Sn2ZrTiS8 (P2/m)

This crystal was built from Hf2ZrTiS8 (P2/m; itself made from HfS2 by substitution) by replacing Hf by Sn.

GPAW relaxed the cell in PBE+D3(BJ), with GPAW's PBE PAW data sets, plane waves to 550 eV, Gaussian smearing of 0.1 eV, D3(BJ) dispersion. That geometry also served for r2SCAN (VASP).

Computing times, on virtual CPUs of a shared server
Method | k-points | One run
PBE+D3(BJ) (GPAW) | 6×10×3 | 3.2 min on 8 CPUs
r2SCAN (VASP) | 6×10×3 | not given
One run is the wall time to compute the 12-atom cell from scratch, at fixed geometry with those k-points, plus any analysis of its bands, orbitals and charges, which differs between methods.

The density of states is a broadened average over interpolated bands, and can be 20% or more from the value at the Fermi level itself. The formation energy's elemental references include the S8 molecule.

The crystal is monoclinic (P2/m). Its primitive cell in JSON:
{"lattice_angstrom": [[6.3157, 0.0, 0.0899], [0.0, 3.5829, 0.0], [0.1532, 0.0, 11.2913]], "species": ["S", "S", "S", "S", "S", "S", "S", "S", "Ti", "Zr", "Sn", "Sn"], "fractional": [[0.1657, 0.5, 0.3676], [0.8452, 0.5, 0.1234], [0.1548, 0.5, 0.8766], [0.8343, 0.5, 0.6324], [0.6701, 0.0, 0.3681], [0.3156, 0.0, 0.1258], [0.6844, 0.0, 0.8742], [0.3299, 0.0, 0.6319], [0.0, 0.0, 0.0], [0.0, 0.0, 0.5], [0.5, 0.5, 0.0], [0.5, 0.5, 0.5]]}

Property | PBE+D3(BJ) | r2SCAN
Formation energy (eV/atom) | −0.978 | n/a
Volume per atom (Å³) | 21.29 | n/a
Density of states within 0.4 eV of E_F (states/eV per atom) | 0.16 | 0.10

It has no band gap in PBE+D3(BJ), and the states at the Fermi level are mainly S p.